Relaxed structures: NiCu6

A uniaxial stress strained NiCu6 along [010]. Positive strain is tensile. Indices refer to the conventional cell of the ordered crystal (C2/m). On the cubic axes of the simpler crystal in which Ni and Cu aren't told apart, [010] is of the type <110>. The atoms and the rest of the lattice relaxed, so that the only stress is the imposed one.

NiCu6 (C2/m), relaxed in r2SCAN:
{"group": "C2/m", "cell": {"a": 8.341, "b": 2.517, "c": 7.542, "beta": 95.69}, "sites": [["Cu", "4i", 0.0719, 0, 0.282], ["Cu", "4i", 0.1423, 0.5, 0.571], ["Cu", "4i", 0.2125, 0, 0.8591], ["Ni", "2b", 0, 0.5, 0]]}

NiCu6 (C2/m), relaxed in r2SCAN+rVV10:
{"group": "C2/m", "cell": {"a": 8.307, "b": 2.507, "c": 7.512, "beta": 95.7}, "sites": [["Cu", "4i", 0.0719, 0, 0.2822], ["Cu", "4i", 0.1423, 0.5, 0.571], ["Cu", "4i", 0.2126, 0, 0.8591], ["Ni", "2b", 0, 0.5, 0]]}

NiCu6 (C2/m), relaxed in HSE06:
{"group": "C2/m", "cell": {"a": 8.434, "b": 2.566, "c": 7.607, "beta": 95.53}, "sites": [["Cu", "4i", 0.0722, 0, 0.2806], ["Cu", "4i", 0.1421, 0.5, 0.571], ["Cu", "4i", 0.2119, 0, 0.8601], ["Ni", "2b", 0, 0.5, 0]]}

NiCu6 (C2/m), relaxed in HSE12:
{"group": "C2/m", "cell": {"a": 8.431, "b": 2.572, "c": 7.597, "beta": 95.47}, "sites": [["Cu", "4i", 0.0723, 0, 0.2803], ["Cu", "4i", 0.142, 0.5, 0.5711], ["Cu", "4i", 0.2117, 0, 0.8603], ["Ni", "2b", 0, 0.5, 0]]}

NiCu6 (C2/m), -1.5% uniaxial strain along [010], relaxed in r2SCAN:
{"group": "C2/m", "cell": {"a": 8.347, "b": 2.48, "c": 7.622, "beta": 96.25}, "sites": [["Cu", "4i", 0.0719, 0, 0.282], ["Cu", "4i", 0.1423, 0.5, 0.5709], ["Cu", "4i", 0.2124, 0, 0.8591], ["Ni", "2b", 0, 0.5, 0]]}

NiCu6 (C2/m), -1.5% uniaxial strain along [010], relaxed in PBEsol:
{"group": "C2/m", "cell": {"a": 8.321, "b": 2.471, "c": 7.594, "beta": 96.23}, "sites": [["Cu", "4i", 0.0718, 0, 0.2821], ["Cu", "4i", 0.1424, 0.5, 0.5709], ["Cu", "4i", 0.2125, 0, 0.859], ["Ni", "2b", 0, 0.5, 0]]}

NiCu6 (C2/m), -1.5% uniaxial strain along [010], relaxed in r2SCAN+rVV10:
{"group": "C2/m", "cell": {"a": 8.312, "b": 2.469, "c": 7.591, "beta": 96.26}, "sites": [["Cu", "4i", 0.0719, 0, 0.2821], ["Cu", "4i", 0.1424, 0.5, 0.5709], ["Cu", "4i", 0.2125, 0, 0.859], ["Ni", "2b", 0, 0.5, 0]]}

NiCu6 (C2/m), -1.5% uniaxial strain along [010], relaxed in HSE06:
{"group": "C2/m", "cell": {"a": 8.445, "b": 2.527, "c": 7.687, "beta": 96.02}, "sites": [["Cu", "4i", 0.0722, 0, 0.2805], ["Cu", "4i", 0.1422, 0.5, 0.5709], ["Cu", "4i", 0.2118, 0, 0.86], ["Ni", "2b", 0, 0.5, 0]]}

NiCu6 (C2/m), -1.5% uniaxial strain along [010], relaxed in HSE12:
{"group": "C2/m", "cell": {"a": 8.445, "b": 2.533, "c": 7.677, "beta": 95.96}, "sites": [["Cu", "4i", 0.0724, 0, 0.2802], ["Cu", "4i", 0.1421, 0.5, 0.571], ["Cu", "4i", 0.2116, 0, 0.8602], ["Ni", "2b", 0, 0.5, 0]]}

NiCu6 (C2/m), -0.75% uniaxial strain along [010], relaxed in r2SCAN:
{"group": "C2/m", "cell": {"a": 8.344, "b": 2.498, "c": 7.583, "beta": 95.98}, "sites": [["Cu", "4i", 0.0719, 0, 0.282], ["Cu", "4i", 0.1423, 0.5, 0.5709], ["Cu", "4i", 0.2125, 0, 0.8591], ["Ni", "2b", 0, 0.5, 0]]}

NiCu6 (C2/m), -0.75% uniaxial strain along [010], relaxed in PBEsol:
{"group": "C2/m", "cell": {"a": 8.316, "b": 2.489, "c": 7.557, "beta": 95.98}, "sites": [["Cu", "4i", 0.0718, 0, 0.2822], ["Cu", "4i", 0.1424, 0.5, 0.5709], ["Cu", "4i", 0.2126, 0, 0.859], ["Ni", "2b", 0, 0.5, 0]]}

NiCu6 (C2/m), -0.75% uniaxial strain along [010], relaxed in r2SCAN+rVV10:
{"group": "C2/m", "cell": {"a": 8.309, "b": 2.488, "c": 7.553, "beta": 95.99}, "sites": [["Cu", "4i", 0.0719, 0, 0.2821], ["Cu", "4i", 0.1423, 0.5, 0.571], ["Cu", "4i", 0.2125, 0, 0.8591], ["Ni", "2b", 0, 0.5, 0]]}

NiCu6 (C2/m), -0.75% uniaxial strain along [010], relaxed in HSE06:
{"group": "C2/m", "cell": {"a": 8.44, "b": 2.546, "c": 7.648, "beta": 95.78}, "sites": [["Cu", "4i", 0.0722, 0, 0.2805], ["Cu", "4i", 0.1421, 0.5, 0.571], ["Cu", "4i", 0.2118, 0, 0.86], ["Ni", "2b", 0, 0.5, 0]]}

NiCu6 (C2/m), -0.75% uniaxial strain along [010], relaxed in HSE12:
{"group": "C2/m", "cell": {"a": 8.438, "b": 2.552, "c": 7.639, "beta": 95.75}, "sites": [["Cu", "4i", 0.0723, 0, 0.2802], ["Cu", "4i", 0.1421, 0.5, 0.571], ["Cu", "4i", 0.2116, 0, 0.8603], ["Ni", "2b", 0, 0.5, 0]]}

NiCu6 (C2/m), +0.75% uniaxial strain along [010], relaxed in r2SCAN:
{"group": "C2/m", "cell": {"a": 8.34, "b": 2.536, "c": 7.499, "beta": 95.39}, "sites": [["Cu", "4i", 0.0719, 0, 0.2821], ["Cu", "4i", 0.1423, 0.5, 0.571], ["Cu", "4i", 0.2125, 0, 0.8592], ["Ni", "2b", 0, 0.5, 0]]}

NiCu6 (C2/m), +0.75% uniaxial strain along [010], relaxed in PBEsol:
{"group": "C2/m", "cell": {"a": 8.309, "b": 2.527, "c": 7.479, "beta": 95.44}, "sites": [["Cu", "4i", 0.0719, 0, 0.2822], ["Cu", "4i", 0.1423, 0.5, 0.571], ["Cu", "4i", 0.2126, 0, 0.8591], ["Ni", "2b", 0, 0.5, 0]]}

NiCu6 (C2/m), +0.75% uniaxial strain along [010], relaxed in r2SCAN+rVV10:
{"group": "C2/m", "cell": {"a": 8.305, "b": 2.525, "c": 7.469, "beta": 95.4}, "sites": [["Cu", "4i", 0.0719, 0, 0.2822], ["Cu", "4i", 0.1423, 0.5, 0.571], ["Cu", "4i", 0.2126, 0, 0.8591], ["Ni", "2b", 0, 0.5, 0]]}

NiCu6 (C2/m), +0.75% uniaxial strain along [010], relaxed in HSE06:
{"group": "C2/m", "cell": {"a": 8.431, "b": 2.585, "c": 7.564, "beta": 95.22}, "sites": [["Cu", "4i", 0.0722, 0, 0.2806], ["Cu", "4i", 0.142, 0.5, 0.5711], ["Cu", "4i", 0.2119, 0, 0.8601], ["Ni", "2b", 0, 0.5, 0]]}

NiCu6 (C2/m), +0.75% uniaxial strain along [010], relaxed in HSE12:
{"group": "C2/m", "cell": {"a": 8.431, "b": 2.59, "c": 7.552, "beta": 95.11}, "sites": [["Cu", "4i", 0.0723, 0, 0.2803], ["Cu", "4i", 0.1419, 0.5, 0.5712], ["Cu", "4i", 0.2118, 0, 0.8603], ["Ni", "2b", 0, 0.5, 0]]}

NiCu6 (C2/m), +1.5% uniaxial strain along [010], relaxed in r2SCAN:
{"group": "C2/m", "cell": {"a": 8.34, "b": 2.555, "c": 7.453, "beta": 95.05}, "sites": [["Cu", "4i", 0.072, 0, 0.282], ["Cu", "4i", 0.1423, 0.5, 0.5711], ["Cu", "4i", 0.2126, 0, 0.8592], ["Ni", "2b", 0, 0.5, 0]]}

NiCu6 (C2/m), +1.5% uniaxial strain along [010], relaxed in PBEsol:
{"group": "C2/m", "cell": {"a": 8.307, "b": 2.546, "c": 7.436, "beta": 95.14}, "sites": [["Cu", "4i", 0.0719, 0, 0.2822], ["Cu", "4i", 0.1423, 0.5, 0.5711], ["Cu", "4i", 0.2127, 0, 0.8591], ["Ni", "2b", 0, 0.5, 0]]}

NiCu6 (C2/m), +1.5% uniaxial strain along [010], relaxed in r2SCAN+rVV10:
{"group": "C2/m", "cell": {"a": 8.305, "b": 2.544, "c": 7.424, "beta": 95.06}, "sites": [["Cu", "4i", 0.0719, 0, 0.2822], ["Cu", "4i", 0.1423, 0.5, 0.5711], ["Cu", "4i", 0.2126, 0, 0.8591], ["Ni", "2b", 0, 0.5, 0]]}

NiCu6 (C2/m), +1.5% uniaxial strain along [010], relaxed in HSE06:
{"group": "C2/m", "cell": {"a": 8.433, "b": 2.604, "c": 7.515, "beta": 94.81}, "sites": [["Cu", "4i", 0.0722, 0, 0.2806], ["Cu", "4i", 0.1419, 0.5, 0.5712], ["Cu", "4i", 0.2119, 0, 0.8601], ["Ni", "2b", 0, 0.5, 0]]}

NiCu6 (C2/m), +1.5% uniaxial strain along [010], relaxed in HSE12:
{"group": "C2/m", "cell": {"a": 8.436, "b": 2.61, "c": 7.5, "beta": 94.66}, "sites": [["Cu", "4i", 0.0723, 0, 0.2803], ["Cu", "4i", 0.1418, 0.5, 0.5713], ["Cu", "4i", 0.2118, 0, 0.8604], ["Ni", "2b", 0, 0.5, 0]]}

NiCu6 (C2/m), +1.5% uniaxial strain along [010], other dimensions held, relaxed in r2SCAN:
{"group": "C2/m", "cell": {"a": 8.341, "b": 2.555, "c": 7.542, "beta": 95.69}, "sites": [["Cu", "4i", 0.072, 0, 0.2819], ["Cu", "4i", 0.1423, 0.5, 0.571], ["Cu", "4i", 0.2125, 0, 0.8593], ["Ni", "2b", 0, 0.5, 0]]}

NiCu6 (C2/m), +1.5% uniaxial strain along [010], other dimensions held, relaxed in PBEsol:
{"group": "C2/m", "cell": {"a": 8.312, "b": 2.546, "c": 7.519, "beta": 95.71}, "sites": [["Cu", "4i", 0.0719, 0, 0.2821], ["Cu", "4i", 0.1423, 0.5, 0.571], ["Cu", "4i", 0.2126, 0, 0.8592], ["Ni", "2b", 0, 0.5, 0]]}

NiCu6 (C2/m), +1.5% uniaxial strain along [010], other dimensions held, relaxed in r2SCAN+rVV10:
{"group": "C2/m", "cell": {"a": 8.307, "b": 2.544, "c": 7.512, "beta": 95.7}, "sites": [["Cu", "4i", 0.072, 0, 0.2821], ["Cu", "4i", 0.1423, 0.5, 0.5711], ["Cu", "4i", 0.2126, 0, 0.8592], ["Ni", "2b", 0, 0.5, 0]]}

NiCu6 (C2/m), +1.5% uniaxial strain along [010], other dimensions held, relaxed in HSE06:
{"group": "C2/m", "cell": {"a": 8.434, "b": 2.604, "c": 7.608, "beta": 95.53}, "sites": [["Cu", "4i", 0.0722, 0, 0.2804], ["Cu", "4i", 0.142, 0.5, 0.5711], ["Cu", "4i", 0.2119, 0, 0.8603], ["Ni", "2b", 0, 0.5, 0]]}

NiCu6 (C2/m), +1.5% uniaxial strain along [010], other dimensions held, relaxed in HSE12:
{"group": "C2/m", "cell": {"a": 8.432, "b": 2.61, "c": 7.6, "beta": 95.49}, "sites": [["Cu", "4i", 0.0722, 0, 0.2801], ["Cu", "4i", 0.142, 0.5, 0.5712], ["Cu", "4i", 0.2118, 0, 0.8605], ["Ni", "2b", 0, 0.5, 0]]}
